Computed properties of Al3B5As8 (Pm)

This crystal was built from Al3B5N8 (Pm; itself made from BN by substitution) by replacing N by As.

The geometry is from PBE+D3(BJ) (420 eV cutoff) under symmetry constraints.

Computing times, on virtual CPUs of a shared Intel Xeon (Granite Rapids) server
Method | k-points | One run
PBE+D3(BJ) | 6×10×2 | 4 min on 1 CPU
One run is the wall time to compute the 16-atom cell from scratch, at fixed geometry with those k-points, plus any analysis of its bands, orbitals and charges, which differs between methods.

An atom moved by 1.4 Å as the cell relaxed, so its bonds may not be those that it was built with. The cell's proportions changed by 29% as it relaxed. A machine-learned potential finds that this structure, once disturbed, distorts and gains at least 77 meV per atom. The density of states is a broadened average over interpolated bands, and can be 20% or more from the value at the Fermi level itself.

The crystal is monoclinic, Pm (No. 6), with a = 6.200 Å, b = 3.295 Å, c = 12.741 Å, β = 95.7°. Its sites are B 1a (0.075, 0, 0.3526), 1a (0.179, 0, 0.6696), 1b (0.474, 1/2, 0.1508), 1b (0.267, 1/2, 0.9098), 1b (0.684, 1/2, 0.6622); As 1b (0.182, 1/2, 0.0669), 1a (0.373, 0, 0.4311), 1b (0.347, 1/2, 0.6196), 1a (0.136, 0, 0.8314), 1a (0.641, 0, 0.1087), 1b (0.907, 1/2, 0.3893), 1a (0.845, 0, 0.5948), 1b (0.603, 1/2, 0.9244); Al 1a (0.019, 0, 0.1844), 1a (0.736, 0, 0.7908), 1b (0.532, 1/2, 0.3137).

Property | PBE+D3(BJ)
Formation energy (eV/atom) | 0.188
Volume per atom (Å³) | 16.19
Density of states within 0.4 eV of E_F (states/eV per atom) | 0.24

It has no band gap in PBE+D3(BJ), and the states at the Fermi level are mainly As p and B p.

In PBE+D3(BJ) it is unstable against its elements.